Zr3Pt3GeSi2 (Imm2)

This crystal was derived from Ti3Pt3GeSi2 (Imm2; itself made from TiPtSi by substitution) by replacing Ti by Zr.

How was it computed?
Our DFT code relaxed the cell in HSE06, with our DFT code's soft PAW datasets, plane waves to 420 eV, Gaussian smearing of 0.02 eV, and energies, forces and stresses corrected to twice the k-points along each axis by r2SCAN's change. A copy was also relaxed with r2SCAN (our DFT code) and the machine-learned potential PET-OMat-S.

Computing times, on virtual CPUs of a shared AMD EPYC server
Method | k-points | One run
HSE06 (our DFT code) | 4×4×4 | 93 s on 2 CPUs
r2SCAN (our DFT code) | 6×6×6 | 92 s on 1 CPU
GLLB-SC (GPAW) | 6×6×6 | not given
TASK (GPAW) | 6×6×6 | not given
G0W0@r2SCAN (VASP) | 4×4×4 | not given
PET-OMat-S | n/a | under 1 s on 1 CPU
One run is the wall time to compute the 9-atom cell from scratch, at fixed geometry with those k-points, plus any analysis of its bands, orbitals and charges, which differs between methods. Semilocal runs correct the energies, forces and stresses of HSE06 (our DFT code) for a coarse k-mesh, and a single run's time leaves them out.

Spin-orbit coupling is left out of the properties listed below, though the crystal holds Pt. The HSE06 k-mesh is coarse, which can put its gap about 0.05 eV off.

Where are the atoms?
The crystal is orthorhombic (Imm2). Its primitive cell in fractional coordinates:
a, b, c = 4.319, 6.109, 7.481 Å; α, β, γ = 65.9°, 106.78°, 90°
Si 0.1669 0.8337 0.3339
Si 0.8331 0.1676 0.6661
Zr 0.8339 0.6678 0.6677
Zr 0.1661 0.3355 0.3323
Zr 0.5 0.9969 0
Ge 0.5 0.499 0
Pt 0.6696 0.5843 0.3392
Pt 0 0.2418 0
Pt 0.3304 0.9235 0.6608

What is known of its stability?
At 0 K, HSE06 finds no imaginary vibration at the zone centre.

What does the calculation predict?
Property | HSE06 | r2SCAN | PET-OMat-S
Band gap (eV) | 1.71 | 1.45 | n/a
Formation energy (eV/atom) | −1.217 | −1.143 | −1.028
Volume per atom (Å³) | 18.99 | 19.17 | 19.39
Bulk modulus (GPa) | n/a | n/a | 153
Harmonic-mean hole mass (m_e) | n/a | 0.42 | n/a
Shear modulus (GPa) | n/a | n/a | 64

In HSE06 the gap is indirect.